Ru4Sb3AsS4 (P1)

This crystal was derived from RuAsSe (P21) by replacing Se by S, then replacing 75% of the As by Sb in an ordered pattern.

Method
Structure relaxed by HSE06 in the program VASP. Also run on that structure: G0W0@PBE (VASP). Relaxed separately: r2SCAN (VASP).

Computing times, on virtual CPUs of a shared Intel Xeon server
Method | k-points | One run
HSE06 (VASP) | 3×3×3 | 24 min on 16 CPUs
r2SCAN (VASP) | 5×5×5 | 2.8 min on 4 CPUs
G0W0@PBE (VASP) | 2×2×2 | 15 min on 8 CPUs
evGW@r2SCAN (VASP) | 2×2×2 | 28 min on 16 CPUs
One run is the wall time to compute the 12-atom cell from scratch, at fixed geometry with those k-points, plus any analysis of its bands, orbitals and charges, which differs between methods. Semilocal runs correct the energies, forces and stresses of HSE06 (VASP) for a coarse k-mesh, and a single run's time leaves them out.

The G0W0@PBE gap is rough, as its basis and k-mesh aren't fully converged. Spin-orbit coupling is left out of the properties listed below, though the crystal holds Sb. The formation energy's elemental references include the S8 molecule. The HSE06 k-mesh is coarse, which can put its gap about 0.05 eV off.

Properties
Property | HSE06 | G0W0@PBE | r2SCAN
Band gap (eV) | 1.65 | 1.34 | 0.97
Formation energy (eV/atom) | −0.616 | n/a | −0.524
Volume per atom (Å³) | 17.61 | n/a | 18.04
Harmonic-mean electron mass (m_e) | n/a | n/a | 0.884

evGW@r2SCAN tends to overestimate gaps. The self-consistent evGW@r2SCAN in the program VASP gives a band gap of 1.53 eV.

Stability
At 0 K, the machine-learned potential PET-OMAD-S finds no imaginary vibration at the zone centre. Its HSE06 energy of mixing from RuAsS and RuSbS in the P21 structure is +11 meV/atom.

Structure
The crystal is triclinic (P1). Its primitive cell in fractional coordinates:
a, b, c = 6.1, 6.095, 6.168 Å; α, β, γ = 89.31°, 112.9°, 90.48°
As 0.155 0.6365 0.0733
Sb 0.8389 0.136 0.9301
Sb 0.3495 0.1327 0.3791
Sb 0.6536 0.6319 0.6185
S 0.1569 0.8709 0.568
S 0.8465 0.3727 0.4309
S 0.3429 0.389 0.8811
S 0.65 0.8791 0.1264
Ru 0.2077 0.5094 0.4628
Ru 0.7942 0.005 0.5266
Ru 0.2367 0.9902 0.9454
Ru 0.7681 0.5082 0.0579